Magnetic moments of Pr2Co4Ni3B3 (P6/mmm)

The starting structure is that of Sm2Co7B3 (P6/mmm), with Sm replaced by Pr, and the Co on one of its sites replaced by Ni.

Method
VASP relaxed the atoms and the lattice in PBE, with PBE PAW potentials (B, Co, Ni_pv, Pr_3), a 520 eV cutoff, Gaussian smearing of 0.1 eV and 6×6×2 k-points along the computed cell's own vectors. The spins are collinear and spin–orbit coupling is left out, so no moment has an orbital part. An atom's moment is the part within a sphere round it, so the atoms' moments needn't add up to the cell's. In a test, such moments on V to Ni lay typically 0.2 to 0.4 μB from measured ordered moments.

Computing times, on virtual CPUs of a shared Intel Xeon server
Method | k-points | Work | Runs | Total CPU time
PBE (VASP) | 6×6×2 | 1 cell of 24 atoms, relaxed | 4 | 5.9 h
A total includes any relaxation, mostly from another method's geometry, and further runs for band edges, spin states, other properties or references, whose cells and meshes can differ.

The 4f electrons of Pr are frozen in the core, as in Pr³⁺, so no computed moment includes theirs. By Hund's rules the free ion has 3.2 μB, from spin and orbit together, and a crystal's field can lower that. The PBE formation energy is against the pure elements, each relaxed by the same method, and has no fitted corrections. In a test on known compounds, such values lay typically 0.05 eV per atom from measured enthalpies, and over 0.18 in one case of ten. It doesn't show whether the crystal is stable against other compounds.

Structure
The crystal is hexagonal (P6/mmm). Its 24-atom cell in extended XYZ format, in Å:
24
Lattice="5.1144 0 0 -2.5572 4.4292 0 0 0 13.0097" pbc="T T T"
B 0 2.953 6.505
B 2.557 1.476 6.505
B 0 2.953 9.603
B 2.557 1.476 9.603
B 2.557 1.476 3.407
B 0 2.953 3.407
Co 0 2.953 0
Co 2.557 1.476 0
Co 2.557 0 10.999
Co -1.279 2.215 10.999
Co 1.279 2.215 10.999
Co 2.557 0 2.01
Co -1.279 2.215 2.01
Co 1.279 2.215 2.01
Ni 2.557 0 8.059
Ni -1.279 2.215 8.059
Ni 1.279 2.215 8.059
Ni 2.557 0 4.951
Ni -1.279 2.215 4.951
Ni 1.279 2.215 4.951
Pr 0 0 0
Pr 0 0 6.505
Pr 0 0 9.694
Pr 0 0 3.315

Spin moments in μB, without the 4f electrons of Pr, in the same order of atoms:
PBE: 0.00 0.00 −0.02 −0.02 −0.02 −0.02 1.53 1.53 0.42 0.42 0.42 0.42 0.42 0.42 −0.06 −0.06 −0.06 −0.06 −0.06 −0.06 −0.12 −0.01 −0.07 −0.07

Results
Property | Method and value
Net spin moment of the 24-atom cell, without the 4f electrons of Pr | PBE gives 4.50 μB
Formation energy | PBE gives −0.279 eV/atom
Volume | PBE gives 12.28 Å³ per atom

In PBE the state given has parallel spins, and no gap or one of under 0.1 eV. Its spins started with sizes of 2.5 μB on Co and 1.5 μB on Ni. The crystal was first relaxed from a start with parallel spins, and two other patterns of signs were then tried at that geometry. Both ended with much the same moments as the first. An order that wasn't tried may lie lower. The relaxation kept the symmetry of the atoms and their starting spins. Any distortions of under 0.02 Å were then averaged out.